Relaxed structures: PtAu

One point defect at a time was put into PtAu: Au-on-Pt antisite; Au vacancy; Au interstitial. The perfect cell has 32 atoms. Its lattice was held, and the atoms relaxed.

A neutral Au-on-Pt antisite in PtAu (R-3m), 32-atom cell, relaxed in r2SCAN (VASP):
{"group": "R-3m", "cell": {"a": 11.325, "c": 14.124}, "sites": [["Au", "3a", 0, 0, 0], ["Au", "3b", 0, 0, 0.5], ["Au", "9e", 0, 0.5, 0], ["Au", "18f", 0, 0.2496, 0], ["Au", "18h", 0.0837, 0.1674, 0.667], ["Pt", "9d", 0, 0.5, 0.5], ["Pt", "18g", 0, 0.2526, 0.5], ["Pt", "18h", 0.0832, 0.1665, 0.1669]]}

A neutral Au-on-Pt antisite in PtAu (R-3m), 32-atom cell, relaxed in PBEsol (VASP):
{"group": "R-3m", "cell": {"a": 11.241, "c": 13.964}, "sites": [["Au", "3a", 0, 0, 0], ["Au", "3b", 0, 0, 0.5], ["Au", "9e", 0, 0.5, 0], ["Au", "18f", 0, 0.2497, 0], ["Au", "18h", 0.0837, 0.1673, 0.667], ["Pt", "9d", 0, 0.5, 0.5], ["Pt", "18g", 0, 0.2523, 0.5], ["Pt", "18h", 0.0833, 0.1665, 0.1668]]}

A neutral Au vacancy in PtAu (R-3m), 32-atom cell, relaxed in r2SCAN (VASP):
{"group": "R-3m", "cell": {"a": 11.325, "c": 14.124}, "sites": [["Au", "9e", 0, 0.5, 0], ["Au", "18f", 0, 0.2423, 0], ["Au", "18h", 0.0842, 0.1684, 0.6662], ["Pt", "3b", 0, 0, 0.5], ["Pt", "9d", 0, 0.5, 0.5], ["Pt", "18g", 0, 0.2516, 0.5], ["Pt", "18h", 0.0815, 0.1629, 0.1656]]}

A neutral Au vacancy in PtAu (R-3m), 32-atom cell, relaxed in PBEsol (VASP):
{"group": "R-3m", "cell": {"a": 11.241, "c": 13.964}, "sites": [["Au", "9e", 0, 0.5, 0], ["Au", "18f", 0, 0.2429, 0], ["Au", "18h", 0.0841, 0.1682, 0.6664], ["Pt", "3b", 0, 0, 0.5], ["Pt", "9d", 0, 0.5, 0.5], ["Pt", "18g", 0, 0.2515, 0.5], ["Pt", "18h", 0.0815, 0.1631, 0.1654]]}

A neutral Au interstitial in PtAu (R-3m), 32-atom cell, relaxed in r2SCAN (VASP):
{"group": "R3m", "cell": {"a": 11.325, "c": 14.124}, "sites": [["Au", "3a", 0, 0, 0.0108], ["Au", "3a", 0, 0, 0.2347], ["Au", "9b", 0.0031, 0.5015, 0.9976], ["Au", "9b", 0.0826, 0.1651, 0.6705], ["Au", "9b", 0.1904, 0.0952, 0.3566], ["Au", "18c", 0.0865, 0.4141, 0.6597], ["Pt", "3a", 0, 0, 0.5065], ["Pt", "9b", 0.1088, 0.2176, 0.1478], ["Pt", "9b", 0.1596, 0.0798, 0.8325], ["Pt", "9b", 0.1704, 0.3408, 0.8325], ["Pt", "18c", 0.0159, 0.2604, 0.5045]]}

A neutral Au interstitial in PtAu (R-3m), 32-atom cell, relaxed in PBEsol (VASP):
{"group": "R3m", "cell": {"a": 11.241, "c": 13.964}, "sites": [["Au", "3a", 0, 0, 0.0096], ["Au", "3a", 0, 0, 0.2347], ["Au", "9b", 0.0029, 0.5014, 0.9981], ["Au", "9b", 0.0824, 0.1648, 0.6706], ["Au", "9b", 0.1913, 0.0957, 0.3553], ["Au", "18c", 0.0865, 0.4135, 0.66], ["Pt", "3a", 0, 0, 0.5055], ["Pt", "9b", 0.1083, 0.2166, 0.1478], ["Pt", "9b", 0.1605, 0.0803, 0.8327], ["Pt", "9b", 0.1701, 0.3401, 0.8329], ["Pt", "18c", 0.0148, 0.2589, 0.5046]]}
